Monoclinic Ir2Cu3Ni3 from first principles

Ir2Cu3Ni3 was modelled from IrCo3 (R-3m; itself made from Co by substitution) by replacing Co by Ni, then making a 1 + 1 superlattice of Ni and Cu (11-20) planes ({110} on the underlying cubic axes).

Method
PBE: plane-wave DFT, gave the structure
PET-OMat-S: machine-learned potential, relaxed for itself

Computing times, on virtual CPUs of a shared Intel Xeon (Granite Rapids) server
Method | k-points | One run
PBE | 15×9×5 | 42 s on 8 CPUs
r2SCAN+rVV10 | 15×9×5 | 3.7 min on 1 CPU
PET-OMat-S | n/a | under 1 s on 1 CPU
One run is the wall time to compute the 8-atom cell from scratch, at fixed geometry with those k-points, plus any analysis of its bands, orbitals and charges, which differs between methods.

The density of states is a broadened average over interpolated bands, and can be 20% or more from the value at the Fermi level itself. The properties listed below are for a state with no moment on Ni.

Properties
Property | Method and value
Formation energy (eV/atom) | PBE gives 0.081, PET-OMat-S gives 0.084
Volume per atom (Å³) | PBE gives 12.44, PET-OMat-S gives 12.36
Bulk modulus (GPa) | PET-OMat-S gives 203
Density of states within 0.4 eV of E_F (states/eV per atom) | PBE gives 1.24

It has no band gap in PBE, and the states at the Fermi level are mainly Ni d and Ir d.

Stability
At 0 K, PET-OMat-S finds no imaginary vibration in a supercell of 64 atoms. In PBE it is unstable against its elements.

Structure
data_Ir2Cu3Ni3
_symmetry_space_group_name_H-M 'P2/m'
_symmetry_Int_Tables_number 10
_cell_length_a 4.573
_cell_length_b 2.627
_cell_length_c 8.406
_cell_angle_alpha 90
_cell_angle_beta 99.9
_cell_angle_gamma 90
loop_
_atom_site_label
_atom_site_fract_x
_atom_site_fract_y
_atom_site_fract_z
Cu1 0.7462 0 0.238
Ni1 0.2532 0.5 0.2466
Cu2 0 0 0
Ni2 0.5 0.5 0
Ir1 0.5 0 0.5
Ir2 0 0.5 0.5